Computed properties of Y2RhNi (P4/mmm)

Y2RhNi was modelled from Sc2RhPd (P4/mmm) by replacing Pd by Ni, then replacing Sc by Y.

Structure relaxed by PBEsol in our DFT code. Relaxed separately: the hybrid HSE06 (our DFT code), the machine-learned potential PET-OMat-S and r2SCAN (our DFT code).

Computing times, on virtual CPUs of a shared AMD EPYC server
Method | k-points | One run
PBEsol (our DFT code) | 13×13×6 | 24 s on 1 CPU
r2SCAN (our DFT code) | 13×13×6 | 25 s on 1 CPU
MS-PBEl (VASP) | 13×13×6 | not given
HSE06 (our DFT code) | 11×11×5 | 41 s on 4 CPUs
RPA@r2SCAN (VASP) | n/a | not given
PET-OMat-S | n/a | under 1 s on 1 CPU
One run is the wall time to compute the 4-atom cell from scratch, at fixed geometry with those k-points, plus any analysis of its bands, orbitals and charges, which differs between methods. The RPA's time for a cell covers about twenty starts of its program, on the primitive cell and several k-meshes, which count as one run.

The properties listed below are for a state with no moment on Ni. HSE06 tends to make a metal's bands too wide and its moments too large, so a GGA is often nearer to measurement. The density of states is a broadened average over interpolated bands, and can be 20% or more from the value at the Fermi level itself.

Formation energy (eV/atom): PBEsol gives −0.576, HSE06 gives −0.706, PET-OMat-S gives −0.608, r2SCAN gives −0.609
Volume per atom (Å³): PBEsol gives 18.98, HSE06 gives 19.52, PET-OMat-S gives 19.78, r2SCAN gives 19.56
Bulk modulus (GPa): PBEsol gives 105, HSE06 gives 99, PET-OMat-S gives 92, r2SCAN gives 101
Density of states at E_F (states/eV per atom): PBEsol gives 0.53, HSE06 gives 0.39, r2SCAN gives 0.51
Shear modulus (GPa): PBEsol gives 38, HSE06 gives 36, PET-OMat-S gives 36, r2SCAN gives 37
Debye temperature from elasticity (K): PBEsol gives 284, HSE06 gives 278, PET-OMat-S gives 277, r2SCAN gives 281
Highest phonon at Γ (cm⁻¹): PBEsol gives 204, HSE06 gives 208, PET-OMat-S gives 204, r2SCAN gives 203

It has no band gap in PBEsol. It has none in HSE06 either. With 17×17×9 k-points in place of 13×13×6, PBEsol gives a density of states at E_F of 0.58 states/eV per atom.

At 0 K, PBEsol finds no imaginary vibration at the zone centre. The RPA's numerical error is about 5 meV per atom in a crystal with a clear gap and 15 in one without, or at times three times that, so it doesn't resolve smaller differences. Its formation energies count from magnetic elements whose own energies can be 0.1 to 0.2 eV per atom off. In RPA@r2SCAN (VASP), at the PBEsol geometry and so with some strain energy, this crystal's formation energy from the elements is −0.599 eV/atom.

The crystal is tetragonal, P4/mmm (No. 123), with a = 3.345 Å, c = 6.782 Å. Its sites are Y 2g (0, 0, 0.252); Rh 1c (1/2, 1/2, 0); Ni 1d (1/2, 1/2, 1/2).